Relaxed structures: Li2VAlO4

The outermost plane of V on both faces of a (100) film of Li2VAlO4 was replaced by Cr, Fe or Co. The film has 40 atoms in its cell. They relaxed, at the in-plane lattice that an earlier step gave it.

A (100) film of Li2VAlO4, about 10 Å thick (on the ordered crystal's own axes), spin-polarized, relaxed in PBEsol:
40
Lattice="6.5103 0 0 0 5.8989 0 0 0 21.0651" pbc="T T F"
Li 1.577 1.016 6.421
Li 4.933 1.016 6.421
O 1.54 4.766 6.356
O 4.97 4.766 6.356
O 0 2.162 6.481
V 3.255 3.926 6.521
O 3.255 2.089 6.581
Al 0 3.916 6.658
O 1.688 1.041 8.516
O 4.823 1.041 8.516
V 0 1.923 8.495
Al 3.255 1.933 8.478
O 0 3.841 8.536
O 3.255 3.759 8.499
Li 1.668 4.991 8.523
Li 4.842 4.991 8.523
Li 1.601 0.949 10.533
Li 4.91 0.949 10.533
O 3.255 2.091 10.533
O 0 2.153 10.533
Al 0 3.948 10.533
V 3.255 3.965 10.533
O 1.559 4.834 10.533
O 4.951 4.834 10.533
O 1.688 1.041 12.549
O 4.823 1.041 12.549
O 0 3.841 12.529
Li 1.668 4.991 12.543
Li 4.842 4.991 12.543
V 0 1.923 12.57
Al 3.255 1.933 12.587
O 3.255 3.759 12.566
Al 0 3.916 14.407
O 3.255 2.089 14.484
V 3.255 3.926 14.544
Li 1.577 1.016 14.644
Li 4.933 1.016 14.644
O 0 2.162 14.584
O 1.54 4.766 14.709
O 4.97 4.766 14.709

A (100) film of Li2VAlO4, about 10 Å thick (on the ordered crystal's own axes), with Cr for the outermost V, spin-polarized, relaxed in PBEsol:
40
Lattice="6.5103 0 0 0 5.8989 0 0 0 21.3597" pbc="T T F"
Cr 3.255 3.939 6.405
Li 1.593 1.001 6.522
Li 4.917 1.001 6.522
O 1.516 4.762 6.507
O 4.995 4.762 6.507
O 0 2.14 6.691
O 3.255 2.087 6.697
Al 0 3.909 6.803
Al 3.255 2.012 8.547
Li 1.725 4.968 8.588
Li 4.785 4.968 8.588
O 1.678 1.079 8.666
O 4.832 1.079 8.666
V 0 1.91 8.651
O 0 3.808 8.705
O 3.255 3.802 8.729
Li 1.649 0.946 10.68
Li 4.861 0.946 10.68
O 0 2.129 10.68
O 3.255 2.101 10.68
Al 0 3.942 10.68
V 3.255 3.947 10.68
O 1.582 4.809 10.68
O 4.928 4.809 10.68
O 3.255 3.802 12.631
O 1.678 1.079 12.694
O 4.832 1.079 12.694
V 0 1.91 12.709
O 0 3.808 12.654
Al 3.255 2.012 12.813
Li 1.725 4.968 12.771
Li 4.785 4.968 12.771
Al 0 3.909 14.557
O 0 2.14 14.669
O 3.255 2.087 14.662
Li 1.593 1.001 14.838
Li 4.917 1.001 14.838
O 1.516 4.762 14.853
O 4.995 4.762 14.853
Cr 3.255 3.939 14.954

A (100) film of Li2VAlO4, about 10 Å thick (on the ordered crystal's own axes), with Co for the outermost V, spin-polarized, relaxed in PBEsol:
40
Lattice="6.5103 0 0 0 5.8989 0 0 0 21.3597" pbc="T T F"
Li 1.624 0.962 6.494
Li 4.886 0.962 6.494
Co 3.255 3.936 6.599
O 1.51 4.816 6.563
O 5.001 4.816 6.563
O 3.255 2.027 6.724
O 0 2.165 6.734
Al 0 3.954 6.814
Al 3.255 1.986 8.529
V 0 1.914 8.643
Li 1.723 4.98 8.555
Li 4.787 4.98 8.555
O 1.656 1.086 8.708
O 4.854 1.086 8.708
O 0 3.805 8.738
O 3.255 3.786 8.743
Li 1.64 0.953 10.68
Li 4.871 0.953 10.68
O 0 2.115 10.68
O 3.255 2.105 10.68
Al 0 3.924 10.68
V 3.255 3.936 10.68
O 1.606 4.784 10.68
O 4.904 4.784 10.68
O 0 3.805 12.622
O 3.255 3.786 12.616
O 1.656 1.086 12.651
O 4.854 1.086 12.651
V 0 1.914 12.717
Al 3.255 1.986 12.831
Li 1.723 4.98 12.804
Li 4.787 4.98 12.804
Al 0 3.954 14.545
O 3.255 2.027 14.636
O 0 2.165 14.626
Co 3.255 3.936 14.76
O 1.51 4.816 14.797
O 5.001 4.816 14.797
Li 1.624 0.962 14.866
Li 4.886 0.962 14.866
